Relaxed structures: Pb2STe

In Pb2STe, every Pb atom was replaced by Ge, Cd or Sn. Each began in the structure of Pb2STe, and the atoms and the lattice relaxed within its symmetry.

Ge2STe (R-3m), unstable to distortion according to a learned potential, relaxed in LDA (CP2K):
{"group": "R-3m", "cell": {"a": 3.967, "c": 19.219}, "sites": [["Ge", "6c", 0, 0, 0.2593], ["S", "3a", 0, 0, 0], ["Te", "3b", 0, 0, 0.5]]}

Cd2STe (R-3m), unstable to distortion according to a learned potential, relaxed in LDA (CP2K):
{"group": "R-3m", "cell": {"a": 3.989, "c": 20.0}, "sites": [["Cd", "6c", 0, 0, 0.2591], ["S", "3a", 0, 0, 0], ["Te", "3b", 0, 0, 0.5]]}

Sn2STe (R-3m), relaxed in PBEsol (VASP):
{"group": "R-3m", "cell": {"a": 4.265, "c": 20.665}, "sites": [["S", "3a", 0, 0, 0], ["Sn", "6c", 0, 0, 0.2593], ["Te", "3b", 0, 0, 0.5]]}

Sn2STe (R-3m), relaxed in LDA (CP2K):
{"group": "R-3m", "cell": {"a": 4.237, "c": 20.517}, "sites": [["S", "3a", 0, 0, 0], ["Sn", "6c", 0, 0, 0.2591], ["Te", "3b", 0, 0, 0.5]]}

Sn2STe (R-3m), held on the lattice of Pb2STe, relaxed in PBEsol (VASP):
{"group": "R-3m", "cell": {"a": 4.362, "c": 21.337}, "sites": [["S", "3a", 0, 0, 0], ["Sn", "6c", 0, 0, 0.2589], ["Te", "3b", 0, 0, 0.5]]}

Sn2STe (R-3m), held on the lattice of Pb2STe, relaxed in LDA (CP2K):
{"group": "R-3m", "cell": {"a": 4.304, "c": 20.998}, "sites": [["S", "3a", 0, 0, 0], ["Sn", "6c", 0, 0, 0.2588], ["Te", "3b", 0, 0, 0.5]]}
